Relaxed structures: Ti4VO8

One point defect at a time was put into Ti4VO8: O vacancy (next to 2 Ti and 1 V); Ti vacancy (site 1 of 3); Ti vacancy (site 3 of 3). The perfect cell has 26 atoms. Its lattice was held, and the atoms relaxed.

Ti4VO8 (C2/m), spin-polarized, relaxed in r2SCAN:
{"group": "C2/m", "cell": {"a": 10.015, "b": 5.886, "c": 5.729, "beta": 124.11}, "sites": [["O", "4i", 0.2375, 0, 0.7697], ["O", "4i", 0.2491, 0, 0.2394], ["O", "8j", 0.0069, 0.246, 0.7525], ["Ti", "2a", 0, 0, 0], ["Ti", "2d", 0, 0.5, 0.5], ["Ti", "4e", 0.25, 0.25, 0], ["V", "2c", 0, 0, 0.5]]}

Ti4VO8 (C2/m), spin-polarized, relaxed in PBEsol:
{"group": "C2/m", "cell": {"a": 9.976, "b": 5.845, "c": 5.671, "beta": 124.56}, "sites": [["O", "4i", 0.2348, 0, 0.709], ["O", "4i", 0.2489, 0, 0.256], ["O", "8j", 0.0046, 0.2465, 0.2581], ["Ti", "2a", 0, 0, 0], ["Ti", "2d", 0, 0.5, 0.5], ["Ti", "4f", 0.25, 0.25, 0.5], ["V", "2c", 0, 0, 0.5]]}

Ti4VO8 (C2/m), spin-polarized, relaxed in r2SCAN+rVV10:
{"group": "C2/m", "cell": {"a": 9.952, "b": 5.875, "c": 5.697, "beta": 123.91}, "sites": [["O", "4i", 0.2384, 0, 0.7688], ["O", "4i", 0.2492, 0, 0.2409], ["O", "8j", 0.0061, 0.2467, 0.7523], ["Ti", "2a", 0, 0, 0], ["Ti", "2d", 0, 0.5, 0.5], ["Ti", "4e", 0.25, 0.25, 0], ["V", "2c", 0, 0, 0.5]]}

A neutral O vacancy (next to 2 Ti and 1 V) in Ti4VO8 (C2/m), 26-atom cell, spin-polarized, relaxed in r2SCAN:
25
Lattice="5.0077 -2.9428 0.023 5.0077 2.9428 0.023 -1.4613 2.9428 9.4813" pbc="T T T"
Ti 0.036 0 0.012
O 1.756 0 1.144
O 6.937 0 1.111
O 4.171 -1.517 1.21
O 4.171 1.517 1.21
Ti 3.407 0 2.367
V 3.408 2.943 2.485
O 2.603 1.419 3.538
O 7.611 1.524 3.561
O 5.025 0 3.692
Ti 1.877 2.943 4.658
Ti 4.166 1.421 4.835
Ti 9.174 1.522 4.858
O 3.494 0 5.868
O 0.85 1.489 5.853
O 5.858 1.454 5.876
O 3.551 2.943 5.956
V 5.139 0 7.104
Ti 5.207 2.943 7.161
O 4.452 1.454 8.342
O 4.452 4.432 8.342
O 1.674 2.943 8.4
O 6.875 2.943 8.372
Ti 1.084 1.468 9.489
Ti 1.084 4.418 9.489

A neutral O vacancy (next to 2 Ti and 1 V) in Ti4VO8 (C2/m), 26-atom cell, spin-polarized, relaxed in PBEsol:
25
Lattice="4.9945 -2.9224 0.0115 4.9945 2.9224 0.0115 -1.4786 2.9224 9.324" pbc="T T T"
Ti 2.508 1.468 0.019
Ti 7.503 1.454 0.03
O 1.715 0 1.13
O 6.872 0 1.134
O 4.154 -1.52 1.191
O 4.154 1.52 1.191
Ti 3.401 0 2.333
V 3.371 2.922 2.423
O 2.583 1.414 3.475
O 7.578 1.509 3.487
O 5.057 0 3.577
Ti 1.882 2.922 4.58
Ti 4.208 1.428 4.704
Ti 9.203 1.494 4.715
O 3.537 0 5.784
O 5.874 1.42 5.791
O 0.88 1.503 5.78
O 3.51 2.922 5.844
V 5.1 0 6.991
Ti 5.152 2.922 7
O 4.382 1.451 8.179
O 1.624 2.922 8.22
O 6.821 2.922 8.217
O 4.382 4.393 8.179
Ti -1.452 2.922 9.309

A neutral O vacancy (next to 2 Ti and 1 V) in Ti4VO8 (C2/m), 26-atom cell, spin-polarized, relaxed in r2SCAN+rVV10:
25
Lattice="4.9761 -2.9374 0.0303 4.9761 2.9374 0.0303 -1.4381 2.9374 9.4479" pbc="T T T"
Ti 0.036 0 0.006
O 1.741 0 1.148
O 6.885 0 1.128
O 4.153 -1.512 1.215
O 4.153 1.512 1.215
Ti 3.391 0 2.362
V 3.39 2.937 2.487
O 2.584 1.412 3.53
O 7.56 1.525 3.56
O 5.006 0 3.678
Ti 1.871 2.937 4.65
Ti 4.152 1.422 4.82
Ti 9.128 1.515 4.851
O 0.865 1.482 5.836
O 3.478 0 5.858
O 5.841 1.455 5.866
O 3.527 2.937 5.952
V 5.119 0 7.088
Ti 5.181 2.937 7.138
O 4.428 1.456 8.319
O 6.843 2.937 8.346
O 4.428 4.418 8.319
O 1.686 2.937 8.369
Ti 1.09 1.465 9.461
Ti 1.09 4.41 9.461

A neutral Ti vacancy (site 1 of 3) in Ti4VO8 (C2/m), 26-atom cell, spin-polarized, relaxed in r2SCAN:
{"group": "C2", "cell": {"a": 10.015, "b": 5.886, "c": 10.144, "beta": 110.73}, "sites": [["O", "4c", 0.1314, 0.4964, 0.8818], ["O", "4c", 0.1323, 0.7312, 0.124], ["O", "4c", 0.1326, 0.2552, 0.122], ["O", "4c", 0.1387, 0.2625, 0.6308], ["O", "4c", 0.1434, 0.9904, 0.3767], ["O", "4c", 0.1453, 0.0031, 0.8854], ["O", "4c", 0.1506, 0.7368, 0.631], ["O", "4c", 0.152, 0.5053, 0.3825], ["Ti", "2a", 0, 0.4933, 0], ["Ti", "4c", 0.2261, 0.2448, 0.4907], ["Ti", "4c", 0.2454, 0.7509, 0.9962], ["Ti", "4c", 0.2497, 0.9965, 0.2526], ["V", "4c", 0.2367, 0.9933, 0.7434]]}

A neutral Ti vacancy (site 1 of 3) in Ti4VO8 (C2/m), 26-atom cell, spin-polarized, relaxed in PBEsol:
{"group": "C2", "cell": {"a": 9.989, "b": 5.845, "c": 9.976, "beta": 110.77}, "sites": [["O", "4c", 0.1277, 0.4974, 0.8803], ["O", "4c", 0.1294, 0.254, 0.123], ["O", "4c", 0.13, 0.7381, 0.1235], ["O", "4c", 0.14, 0.2526, 0.6323], ["O", "4c", 0.1449, 0.9899, 0.3777], ["O", "4c", 0.1455, 0.0003, 0.88], ["O", "4c", 0.1465, 0.5035, 0.3783], ["O", "4c", 0.1489, 0.7438, 0.6324], ["Ti", "2a", 0, 0.4968, 0], ["Ti", "4c", 0.2325, 0.2448, 0.493], ["Ti", "4c", 0.2484, 0.7493, 0.9982], ["Ti", "4c", 0.2498, 0.996, 0.2485], ["V", "4c", 0.2447, 0.995, 0.7455]]}

A neutral Ti vacancy (site 1 of 3) in Ti4VO8 (C2/m), 26-atom cell, spin-polarized, relaxed in r2SCAN+rVV10:
{"group": "C2", "cell": {"a": 9.952, "b": 5.875, "c": 10.117, "beta": 110.82}, "sites": [["O", "4c", 0.1304, 0.4964, 0.881], ["O", "4c", 0.1322, 0.7316, 0.1244], ["O", "4c", 0.1324, 0.2547, 0.1227], ["O", "4c", 0.1365, 0.2623, 0.63], ["O", "4c", 0.1428, 0.9897, 0.3763], ["O", "4c", 0.1438, 0.0035, 0.8852], ["O", "4c", 0.1489, 0.7369, 0.6298], ["O", "4c", 0.1513, 0.5057, 0.3816], ["Ti", "2a", 0, 0.4933, 0], ["Ti", "4c", 0.2254, 0.2448, 0.4907], ["Ti", "4c", 0.2452, 0.7512, 0.996], ["Ti", "4c", 0.2496, 0.4966, 0.7474], ["V", "4c", 0.2354, 0.9929, 0.7427]]}

A neutral Ti vacancy (site 3 of 3) in Ti4VO8 (C2/m), 26-atom cell, spin-polarized, relaxed in r2SCAN:
25
Lattice="5.0077 -2.9428 0.023 5.0077 2.9428 0.023 -1.4613 2.9428 9.4813" pbc="T T T"
Ti 7.349 1.288 0.175
O 1.723 -0.009 1.091
O 4.056 -1.428 1.159
O 4.177 1.588 1.215
O 6.819 0.092 1.349
Ti 3.303 0.192 2.047
V 8.388 0.001 2.378
O 2.716 1.455 3.556
O 5.028 -0.052 3.709
O 7.659 1.337 3.66
O 4.902 2.983 3.661
Ti 4.414 1.54 4.664
Ti 1.756 2.798 4.78
Ti 9.096 1.577 4.903
O 3.514 2.893 5.833
O 3.67 0.05 5.894
O 5.938 1.383 5.949
O 0.806 1.499 5.93
Ti 5.277 2.802 7.305
V 0.361 2.975 7.273
O 1.668 2.824 8.218
O 4.367 1.435 8.265
O 4.439 4.436 8.297
O 6.805 2.988 8.373
Ti 3.557 0.089 9.391

A neutral Ti vacancy (site 3 of 3) in Ti4VO8 (C2/m), 26-atom cell, spin-polarized, relaxed in PBEsol (doubtful):
25
Lattice="4.9945 -2.9224 0.0115 4.9945 2.9224 0.0115 -1.4786 2.9224 9.324" pbc="T T T"
Ti 4.978 -2.896 0.023
Ti 7.406 1.354 0.109
O 1.715 -0.023 1.11
O 4.214 1.52 1.138
O 4.086 -1.459 1.173
O 6.875 0.078 1.323
Ti 3.31 0.187 2.119
V 3.351 2.852 2.261
O 7.625 1.377 3.533
O 2.604 1.469 3.498
O 4.811 2.939 3.532
O 4.984 -0.014 3.57
Ti 4.295 1.509 4.634
Ti 1.726 2.862 4.619
Ti 9.097 1.549 4.77
O 3.456 2.911 5.743
O 3.635 0.054 5.782
O 5.889 1.4 5.825
O 0.797 1.519 5.805
V 0.379 2.97 7.126
Ti 5.22 2.772 7.183
O 4.355 1.381 8.121
O 1.683 2.785 8.106
O 4.437 4.422 8.146
O 6.781 2.963 8.224

A neutral Ti vacancy (site 3 of 3) in Ti4VO8 (C2/m), 26-atom cell, spin-polarized, relaxed in r2SCAN+rVV10:
25
Lattice="4.9761 -2.9374 0.0303 4.9761 2.9374 0.0303 -1.4381 2.9374 9.4479" pbc="T T T"
Ti 7.302 1.283 0.186
O 1.711 -0.012 1.096
O 4.041 -1.431 1.16
O 4.159 1.581 1.216
O 6.766 0.083 1.358
Ti 3.291 0.181 2.062
V 8.336 -0.004 2.379
O 7.612 1.349 3.646
O 2.69 1.452 3.551
O 4.999 -0.047 3.691
O 4.882 2.984 3.654
Ti 4.388 1.54 4.659
Ti 1.749 2.799 4.759
Ti 9.045 1.576 4.9
O 3.492 2.891 5.826
O 3.652 0.056 5.886
O 5.919 1.385 5.934
O 0.815 1.493 5.911
V 0.379 2.97 7.25
Ti 5.249 2.8 7.281
O 4.352 1.433 8.246
O 1.685 2.817 8.198
O 4.418 4.427 8.275
O 6.779 2.979 8.353
Ti 3.548 0.083 9.37
